Relaxed structures: MgRh2Pt

In MgRh2Pt, one Rh atom in 16 was replaced by Cu, Ru or Pd. All runs used one cell of 32 atoms, in which the atoms and the lattice relaxed.

MgRh2Pt (P4/mmm), relaxed in HISS:
{"group": "P4/mmm", "cell": {"a": 3.867, "c": 3.818}, "sites": [["Mg", "1a", 0, 0, 0], ["Pt", "1c", 0.5, 0.5, 0], ["Rh", "2e", 0, 0.5, 0.5]]}

Cu substituting for Rh in MgRh2Pt (P4/mmm), 1 in 16, relaxed in r2SCAN:
{"group": "Fmmm", "cell": {"a": 7.774, "b": 15.335, "c": 15.541}, "sites": [["Cu", "4b", 0, 0, 0.5], ["Mg", "16j", 0.25, 0.25, 0.1249], ["Mg", "16n", 0.2499, 0, 0.125], ["Pt", "16k", 0.25, 0.1251, 0.25], ["Pt", "16o", 0.2468, 0.1245, 0.5], ["Rh", "4a", 0, 0, 0], ["Rh", "8c", 0, 0.25, 0.25], ["Rh", "8h", 0, 0.2495, 0], ["Rh", "8i", 0, 0, 0.2497], ["Rh", "16m", 0, 0.1249, 0.125], ["Rh", "16m", 0, 0.1251, 0.3751]]}

Cu substituting for Rh in MgRh2Pt (P4/mmm), 1 in 16, relaxed in PBEsol:
{"group": "Fmmm", "cell": {"a": 7.747, "b": 15.266, "c": 15.453}, "sites": [["Cu", "4a", 0, 0, 0], ["Mg", "16j", 0.25, 0.25, 0.1249], ["Mg", "16n", 0.2494, 0, 0.1248], ["Pt", "16k", 0.25, 0.1251, 0.25], ["Pt", "16o", 0.2468, 0.1247, 0], ["Rh", "4b", 0, 0, 0.5], ["Rh", "8c", 0, 0.25, 0.25], ["Rh", "8h", 0, 0.2493, 0.5], ["Rh", "8i", 0, 0, 0.2505], ["Rh", "16m", 0, 0.1248, 0.375], ["Rh", "16m", 0, 0.1254, 0.125]]}

Cu substituting for Rh in MgRh2Pt (P4/mmm), 1 in 16, relaxed in HISS:
{"group": "Fmmm", "cell": {"a": 7.677, "b": 15.31, "c": 15.523}, "sites": [["Cu", "4b", 0, 0, 0.5], ["Mg", "16j", 0.25, 0.25, 0.125], ["Mg", "16n", 0.2487, 0, 0.1252], ["Pt", "16k", 0.25, 0.1249, 0.25], ["Pt", "16o", 0.2471, 0.1248, 0.5], ["Rh", "4a", 0, 0, 0], ["Rh", "8c", 0, 0.25, 0.25], ["Rh", "8h", 0, 0.2497, 0], ["Rh", "8i", 0, 0, 0.25], ["Rh", "16m", 0, 0.1248, 0.1251], ["Rh", "16m", 0, 0.1254, 0.3749]]}

Cu substituting for Rh in MgRh2Pt (P4/mmm), 1 in 16, relaxed in HSE06:
{"group": "Fmmm", "cell": {"a": 7.694, "b": 15.342, "c": 15.565}, "sites": [["Cu", "4b", 0, 0, 0.5], ["Mg", "16j", 0.25, 0.25, 0.125], ["Mg", "16n", 0.249, 0, 0.1251], ["Pt", "16k", 0.25, 0.125, 0.25], ["Pt", "16o", 0.2471, 0.1249, 0.5], ["Rh", "4a", 0, 0, 0], ["Rh", "8c", 0, 0.25, 0.25], ["Rh", "8h", 0, 0.2497, 0], ["Rh", "8i", 0, 0, 0.2499], ["Rh", "16m", 0, 0.1249, 0.1251], ["Rh", "16m", 0, 0.1255, 0.3749]]}

Ru substituting for Rh in MgRh2Pt (P4/mmm), 1 in 16, relaxed in r2SCAN:
{"group": "Fmmm", "cell": {"a": 7.807, "b": 15.418, "c": 15.438}, "sites": [["Mg", "16j", 0.25, 0.25, 0.1246], ["Mg", "16n", 0.2459, 0, 0.1264], ["Pt", "16k", 0.25, 0.1255, 0.25], ["Pt", "16o", 0.2488, 0.1239, 0], ["Rh", "4a", 0, 0, 0], ["Rh", "8c", 0, 0.25, 0.25], ["Rh", "8h", 0, 0.2487, 0.5], ["Rh", "8i", 0, 0, 0.2508], ["Rh", "16m", 0, 0.1225, 0.3764], ["Rh", "16m", 0, 0.1257, 0.1249], ["Ru", "4b", 0, 0, 0.5]]}

Ru substituting for Rh in MgRh2Pt (P4/mmm), 1 in 16, relaxed in PBEsol:
{"group": "Fmmm", "cell": {"a": 7.779, "b": 15.332, "c": 15.369}, "sites": [["Mg", "16j", 0.25, 0.25, 0.1246], ["Mg", "16n", 0.246, 0, 0.1264], ["Pt", "16k", 0.25, 0.1255, 0.25], ["Pt", "16o", 0.2486, 0.1239, 0], ["Rh", "4a", 0, 0, 0], ["Rh", "8c", 0, 0.25, 0.25], ["Rh", "8h", 0, 0.2485, 0.5], ["Rh", "8i", 0, 0, 0.2508], ["Rh", "16m", 0, 0.1225, 0.3763], ["Rh", "16m", 0, 0.1257, 0.125], ["Ru", "4b", 0, 0, 0.5]]}

Ru substituting for Rh in MgRh2Pt (P4/mmm), 1 in 16, relaxed in HISS:
{"group": "Fmmm", "cell": {"a": 7.664, "b": 15.424, "c": 15.45}, "sites": [["Mg", "16k", 0.25, 0.125, 0.25], ["Mg", "16o", 0.2453, 0.1259, 0.5], ["Pt", "16j", 0.25, 0.25, 0.1252], ["Pt", "16n", 0.2499, 0, 0.1243], ["Rh", "4b", 0, 0, 0.5], ["Rh", "8c", 0, 0.25, 0.25], ["Rh", "8h", 0, 0.2487, 0], ["Rh", "8i", 0, 0, 0.2483], ["Rh", "16m", 0, 0.1234, 0.1226], ["Rh", "16m", 0, 0.1249, 0.374], ["Ru", "4a", 0, 0, 0]]}

Ru substituting for Rh in MgRh2Pt (P4/mmm), 1 in 16, relaxed in HSE06:
{"group": "Fmmm", "cell": {"a": 7.694, "b": 15.448, "c": 15.477}, "sites": [["Mg", "16k", 0.25, 0.1248, 0.25], ["Mg", "16o", 0.2458, 0.126, 0.5], ["Pt", "16j", 0.25, 0.25, 0.1253], ["Pt", "16n", 0.25, 0, 0.1242], ["Rh", "4b", 0, 0, 0.5], ["Rh", "8c", 0, 0.25, 0.25], ["Rh", "8h", 0, 0.2489, 0], ["Rh", "8i", 0, 0, 0.2486], ["Rh", "16m", 0, 0.1234, 0.1228], ["Rh", "16m", 0, 0.1249, 0.3742], ["Ru", "4a", 0, 0, 0]]}

Pd substituting for Rh in MgRh2Pt (P4/mmm), 1 in 16, relaxed in r2SCAN:
{"group": "Fmmm", "cell": {"a": 7.761, "b": 15.477, "c": 15.507}, "sites": [["Mg", "16j", 0.25, 0.25, 0.1254], ["Mg", "16n", 0.2496, 0, 0.1248], ["Pd", "4a", 0, 0, 0], ["Pt", "16k", 0.25, 0.1249, 0.25], ["Pt", "16o", 0.2496, 0.1263, 0.5], ["Rh", "4b", 0, 0, 0.5], ["Rh", "8c", 0, 0.25, 0.25], ["Rh", "8h", 0, 0.2499, 0.5], ["Rh", "8i", 0, 0, 0.25], ["Rh", "16m", 0, 0.1248, 0.3748], ["Rh", "16m", 0, 0.1267, 0.1259]]}

Pd substituting for Rh in MgRh2Pt (P4/mmm), 1 in 16, relaxed in PBEsol:
{"group": "Fmmm", "cell": {"a": 7.74, "b": 15.396, "c": 15.419}, "sites": [["Mg", "16j", 0.25, 0.25, 0.1254], ["Mg", "16n", 0.2493, 0, 0.1247], ["Pd", "4a", 0, 0, 0], ["Pt", "16k", 0.25, 0.1249, 0.25], ["Pt", "16o", 0.2498, 0.1262, 0.5], ["Rh", "4b", 0, 0, 0.5], ["Rh", "8c", 0, 0.25, 0.25], ["Rh", "8h", 0, 0.2498, 0.5], ["Rh", "8i", 0, 0, 0.2501], ["Rh", "16m", 0, 0.1248, 0.3748], ["Rh", "16m", 0, 0.1267, 0.1259]]}

Pd substituting for Rh in MgRh2Pt (P4/mmm), 1 in 16, relaxed in HISS:
{"group": "Fmmm", "cell": {"a": 7.65, "b": 15.471, "c": 15.483}, "sites": [["Mg", "16j", 0.25, 0.25, 0.1255], ["Mg", "16n", 0.2497, 0, 0.125], ["Pd", "4b", 0, 0, 0.5], ["Pt", "16k", 0.25, 0.1248, 0.25], ["Pt", "16o", 0.25, 0.1264, 0], ["Rh", "4a", 0, 0, 0], ["Rh", "8c", 0, 0.25, 0.25], ["Rh", "8h", 0, 0.2496, 0], ["Rh", "8i", 0, 0, 0.25], ["Rh", "16m", 0, 0.1247, 0.1252], ["Rh", "16m", 0, 0.1268, 0.3742]]}

Pd substituting for Rh in MgRh2Pt (P4/mmm), 1 in 16, relaxed in HSE06:
{"group": "Fmmm", "cell": {"a": 7.674, "b": 15.496, "c": 15.517}, "sites": [["Mg", "16j", 0.25, 0.25, 0.1255], ["Mg", "16n", 0.2499, 0, 0.3752], ["Pd", "4a", 0, 0, 0], ["Pt", "16k", 0.25, 0.1247, 0.25], ["Pt", "16o", 0.2498, 0.1264, 0.5], ["Rh", "4b", 0, 0, 0.5], ["Rh", "8c", 0, 0.25, 0.25], ["Rh", "8h", 0, 0.2497, 0.5], ["Rh", "8i", 0, 0, 0.25], ["Rh", "16m", 0, 0.1248, 0.3748], ["Rh", "16m", 0, 0.1268, 0.1258]]}
